Relaxed structures: Al2B6N5P3

The amount of Ge in Al2B6N5P3 was varied, by putting it in place of one P atom (site 1 of 3) in cells of 64 and 32 atoms. In each cell the atoms and the lattice relaxed.

Al2B6N5P3 (P3m1), relaxed in SG4 (VASP):
{"group": "P3m1", "cell": {"a": 2.932, "c": 19.694}, "sites": [["Al", "1a", 0, 0, 0.7656], ["Al", "1c", "2/3", "1/3", 0.6349], ["B", "1a", 0, 0, 0.0188], ["B", "1a", 0, 0, 0.2289], ["B", "1a", 0, 0, 0.4737], ["B", "1c", "2/3", "1/3", 0.1226], ["B", "1c", "2/3", "1/3", 0.3685], ["B", "1c", "2/3", "1/3", 0.879], ["N", "1a", 0, 0, 0.1486], ["N", "1a", 0, 0, 0.3932], ["N", "1a", 0, 0, 0.6704], ["N", "1c", "2/3", "1/3", 0.0438], ["N", "1c", "2/3", "1/3", 0.7998], ["P", "1a", 0, 0, 0.9193], ["P", "1c", "2/3", "1/3", 0.2689], ["P", "1c", "2/3", "1/3", 0.5142]]}

Ge substituting for P (site 1 of 3) in Al2B6N5P3 (P3m1), 8.33% Ge, relaxed in r2SCAN (our DFT code):
{"group": "P3m1", "cell": {"a": 5.905, "c": 19.816}, "sites": [["Al", "1a", 0, 0, 0.636], ["Al", "1c", "2/3", "1/3", 0.7656], ["Al", "3d", 0.1667, 0.3333, 0.7654], ["Al", "3d", 0.5002, 0.0004, 0.6363], ["B", "1a", 0, 0, 0.1209], ["B", "1a", 0, 0, 0.3724], ["B", "1a", 0, 0, 0.8782], ["B", "1c", "2/3", "1/3", 0.017], ["B", "1c", "2/3", "1/3", 0.2287], ["B", "1c", "2/3", "1/3", 0.4758], ["B", "3d", 0, 0.5, 0.8783], ["B", "3d", 0.002, 0.501, 0.1207], ["B", "3d", 0.0044, 0.5022, 0.37], ["B", "3d", 0.1666, 0.3333, 0.0169], ["B", "3d", 0.1676, 0.3352, 0.4769], ["B", "3d", 0.1712, 0.3425, 0.226], ["Ge", "1a", 0, 0, 0.2723], ["N", "1a", 0, 0, 0.0426], ["N", "1a", 0, 0, 0.7986], ["N", "1c", "2/3", "1/3", 0.1482], ["N", "1c", "2/3", "1/3", 0.3948], ["N", "1c", "2/3", "1/3", 0.671], ["N", "3d", 0.0001, 0.5001, 0.7987], ["N", "3d", 0.1666, 0.3333, 0.6707], ["N", "3d", 0.1687, 0.3373, 0.1469], ["N", "3d", 0.1688, 0.3377, 0.3964], ["N", "3d", 0.5002, 0.0005, 0.0424], ["P", "1a", 0, 0, 0.5157], ["P", "1c", "2/3", "1/3", 0.9177], ["P", "3d", 0.0012, 0.5006, 0.2687], ["P", "3d", 0.1666, 0.3333, 0.9177], ["P", "3d", 0.5005, 0.0011, 0.5162]]}

Ge substituting for P (site 1 of 3) in Al2B6N5P3 (P3m1), 8.33% Ge, relaxed in PBEsol (our DFT code):
{"group": "P3m1", "cell": {"a": 5.882, "c": 19.818}, "sites": [["Al", "1a", 0, 0, 0.6354], ["Al", "1c", "2/3", "1/3", 0.7658], ["Al", "3d", 0.1667, 0.3333, 0.7656], ["Al", "3d", 0.5002, 0.0005, 0.6357], ["B", "1a", 0, 0, 0.1212], ["B", "1a", 0, 0, 0.3727], ["B", "1a", 0, 0, 0.8785], ["B", "1c", "2/3", "1/3", 0.0176], ["B", "1c", "2/3", "1/3", 0.2282], ["B", "1c", "2/3", "1/3", 0.4747], ["B", "3d", 0, 0.5, 0.8786], ["B", "3d", 0.0017, 0.5009, 0.121], ["B", "3d", 0.0039, 0.5019, 0.3699], ["B", "3d", 0.1666, 0.3331, 0.0176], ["B", "3d", 0.1676, 0.3352, 0.476], ["B", "3d", 0.1712, 0.3424, 0.2255], ["Ge", "1a", 0, 0, 0.2725], ["N", "1a", 0, 0, 0.0428], ["N", "1a", 0, 0, 0.7995], ["N", "1c", "2/3", "1/3", 0.148], ["N", "1c", "2/3", "1/3", 0.3941], ["N", "1c", "2/3", "1/3", 0.6711], ["N", "3d", 0.0002, 0.5001, 0.7995], ["N", "3d", 0.1666, 0.3332, 0.6707], ["N", "3d", 0.1685, 0.3369, 0.1467], ["N", "3d", 0.1686, 0.3373, 0.3959], ["N", "3d", 0.5003, 0.0006, 0.0426], ["P", "1a", 0, 0, 0.5151], ["P", "1c", "2/3", "1/3", 0.9185], ["P", "3d", 0.0012, 0.5006, 0.2687], ["P", "3d", 0.1666, 0.3332, 0.9185], ["P", "3d", 0.5006, 0.0012, 0.5157]]}

Ge substituting for P (site 1 of 3) in Al2B6N5P3 (P3m1), 8.33% Ge, relaxed in SG4 (VASP):
{"group": "P3m1", "cell": {"a": 5.863, "c": 19.779}, "sites": [["Al", "1a", 0, 0, 0.6352], ["Al", "1c", "2/3", "1/3", 0.7659], ["Al", "3d", 0.1666, 0.3333, 0.7656], ["Al", "3d", 0.5002, 0.0005, 0.6357], ["B", "1a", 0, 0, 0.1213], ["B", "1a", 0, 0, 0.3728], ["B", "1a", 0, 0, 0.8785], ["B", "1c", "2/3", "1/3", 0.0177], ["B", "1c", "2/3", "1/3", 0.2281], ["B", "1c", "2/3", "1/3", 0.4745], ["B", "3d", 0.0001, 0.5, 0.8786], ["B", "3d", 0.0016, 0.5008, 0.121], ["B", "3d", 0.0039, 0.5019, 0.3699], ["B", "3d", 0.1665, 0.3331, 0.0177], ["B", "3d", 0.1677, 0.3354, 0.4758], ["B", "3d", 0.1712, 0.3424, 0.2253], ["Ge", "1a", 0, 0, 0.2727], ["N", "1a", 0, 0, 0.0428], ["N", "1a", 0, 0, 0.7996], ["N", "1c", "2/3", "1/3", 0.148], ["N", "1c", "2/3", "1/3", 0.394], ["N", "1c", "2/3", "1/3", 0.6712], ["N", "3d", 0.0002, 0.5001, 0.7996], ["N", "3d", 0.1666, 0.3332, 0.6708], ["N", "3d", 0.1684, 0.3369, 0.1466], ["N", "3d", 0.1687, 0.3374, 0.3957], ["N", "3d", 0.5003, 0.0007, 0.0426], ["P", "1a", 0, 0, 0.5149], ["P", "1c", "2/3", "1/3", 0.9186], ["P", "3d", 0.0012, 0.5006, 0.2687], ["P", "3d", 0.1666, 0.3332, 0.9186], ["P", "3d", 0.5007, 0.0014, 0.5157]]}

Ge substituting for P (site 1 of 3) in Al2B6N5P3 (P3m1), 8.33% Ge, relaxed in HSE06 (our DFT code):
{"group": "P3m1", "cell": {"a": 5.878, "c": 19.781}, "sites": [["Al", "1a", 0, 0, 0.6359], ["Al", "1c", "2/3", "1/3", 0.7658], ["Al", "3d", 0.1667, 0.3333, 0.7656], ["Al", "3d", 0.5002, 0.0004, 0.6362], ["B", "1a", 0, 0, 0.1211], ["B", "1a", 0, 0, 0.3728], ["B", "1a", 0, 0, 0.8783], ["B", "1c", "2/3", "1/3", 0.0175], ["B", "1c", "2/3", "1/3", 0.2282], ["B", "1c", "2/3", "1/3", 0.4751], ["B", "3d", 0, 0.5, 0.8784], ["B", "3d", 0.0017, 0.5008, 0.1208], ["B", "3d", 0.004, 0.502, 0.3701], ["B", "3d", 0.1666, 0.3332, 0.0175], ["B", "3d", 0.1676, 0.3352, 0.4763], ["B", "3d", 0.1714, 0.3428, 0.2254], ["Ge", "1a", 0, 0, 0.2725], ["N", "1a", 0, 0, 0.0427], ["N", "1a", 0, 0, 0.7991], ["N", "1c", "2/3", "1/3", 0.1479], ["N", "1c", "2/3", "1/3", 0.3944], ["N", "1c", "2/3", "1/3", 0.6711], ["N", "3d", 0.0001, 0.5001, 0.7991], ["N", "3d", 0.1666, 0.3333, 0.6708], ["N", "3d", 0.1685, 0.337, 0.1467], ["N", "3d", 0.1686, 0.3373, 0.3962], ["N", "3d", 0.5003, 0.0006, 0.0425], ["P", "1a", 0, 0, 0.5154], ["P", "1c", "2/3", "1/3", 0.9181], ["P", "3d", 0.0011, 0.5005, 0.2685], ["P", "3d", 0.1666, 0.3333, 0.9181], ["P", "3d", 0.5006, 0.0011, 0.5158]]}

Ge substituting for P (site 1 of 3) in Al2B6N5P3 (P3m1), 16.7% Ge, relaxed in r2SCAN (our DFT code):
32
Lattice="2.9515 0 0 -1.4758 2.5561 0 0 0 39.8381" pbc="T T T"
B 0 0 0.215
N 1.476 0.852 0.724
B 1.476 0.852 2.273
N 0 0 2.801
B 0 0 4.329
Ge 1.476 0.852 5.434
B 1.476 0.852 7.522
N 0 0 8.026
B 0 0 9.624
P 1.476 0.852 10.405
Al 1.476 0.852 12.784
N 0 0 13.472
Al 0 0 15.346
N 1.476 0.852 16.007
B 1.476 0.852 17.583
P 0 0 18.365
B 0 0 20.33
N 1.476 0.852 20.837
B 1.476 0.852 22.387
N 0 0 22.913
B 0 0 24.508
P 1.476 0.852 25.278
B 1.476 0.852 27.244
N 0 0 27.751
B 0 0 29.348
P 1.476 0.852 30.129
Al 1.476 0.852 32.507
N 0 0 33.195
Al 0 0 35.069
N 1.476 0.852 35.731
B 1.476 0.852 37.306
P 0 0 38.088

Ge substituting for P (site 1 of 3) in Al2B6N5P3 (P3m1), 16.7% Ge, relaxed in PBEsol (our DFT code):
32
Lattice="2.9392 0 0 -1.4696 2.5454 0 0 0 39.8627" pbc="T T T"
B 0 0 0.225
N 1.47 0.848 0.728
B 1.47 0.848 2.277
N 0 0 2.799
B 0 0 4.323
Ge 1.47 0.848 5.442
B 1.47 0.848 7.529
N 0 0 8.022
B 0 0 9.61
P 1.47 0.848 10.405
Al 1.47 0.848 12.784
N 0 0 13.484
Al 0 0 15.362
N 1.47 0.848 16.035
B 1.47 0.848 17.601
P 0 0 18.392
B 0 0 20.357
N 1.47 0.848 20.853
B 1.47 0.848 22.407
N 0 0 22.922
B 0 0 24.509
P 1.47 0.848 25.293
B 1.47 0.848 27.26
N 0 0 27.752
B 0 0 29.342
P 1.47 0.848 30.136
Al 1.47 0.848 32.515
N 0 0 33.218
Al 0 0 35.093
N 1.47 0.848 35.772
B 1.47 0.848 37.335
P 0 0 38.126

Ge substituting for P (site 1 of 3) in Al2B6N5P3 (P3m1), 16.7% Ge, relaxed in SG4 (VASP):
32
Lattice="2.9281 0 0 -1.4641 2.5358 0 0 0 39.8119" pbc="T T T"
B 0 0 0.228
N 1.464 0.845 0.728
B 1.464 0.845 2.275
N 0 0 2.794
B 0 0 4.313
Ge 1.464 0.845 5.437
B 1.464 0.845 7.521
N 0 0 8.011
B 0 0 9.593
P 1.464 0.845 10.393
Al 1.464 0.845 12.767
N 0 0 13.47
Al 0 0 15.343
N 1.464 0.845 16.018
B 1.464 0.845 17.578
P 0 0 18.372
B 0 0 20.331
N 1.464 0.845 20.825
B 1.464 0.845 22.377
N 0 0 22.889
B 0 0 24.469
P 1.464 0.845 25.261
B 1.464 0.845 27.224
N 0 0 27.709
B 0 0 29.293
P 1.464 0.845 30.1
Al 1.464 0.845 32.475
N 0 0 33.181
Al 0 0 35.05
N 1.464 0.845 35.733
B 1.464 0.845 37.29
P 0 0 38.084

Ge substituting for P (site 1 of 3) in Al2B6N5P3 (P3m1), 16.7% Ge, relaxed in HSE06 (our DFT code):
32
Lattice="2.9383 0 0 -1.4691 2.5446 0 0 0 39.7757" pbc="T T T"
B 0 0 0.221
N 1.469 0.848 0.718
B 1.469 0.848 2.267
N 0 0 2.784
B 0 0 4.306
Ge 1.469 0.848 5.428
B 1.469 0.848 7.521
N 0 0 8.014
B 0 0 9.602
P 1.469 0.848 10.387
Al 1.469 0.848 12.767
N 0 0 13.458
Al 0 0 15.33
N 1.469 0.848 15.996
B 1.469 0.848 17.562
P 0 0 18.347
B 0 0 20.313
N 1.469 0.848 20.809
B 1.469 0.848 22.358
N 0 0 22.875
B 0 0 24.46
P 1.469 0.848 25.235
B 1.469 0.848 27.202
N 0 0 27.699
B 0 0 29.286
P 1.469 0.848 30.071
Al 1.469 0.848 32.452
N 0 0 33.141
Al 0 0 35.015
N 1.469 0.848 35.678
B 1.469 0.848 37.246
P 0 0 38.03
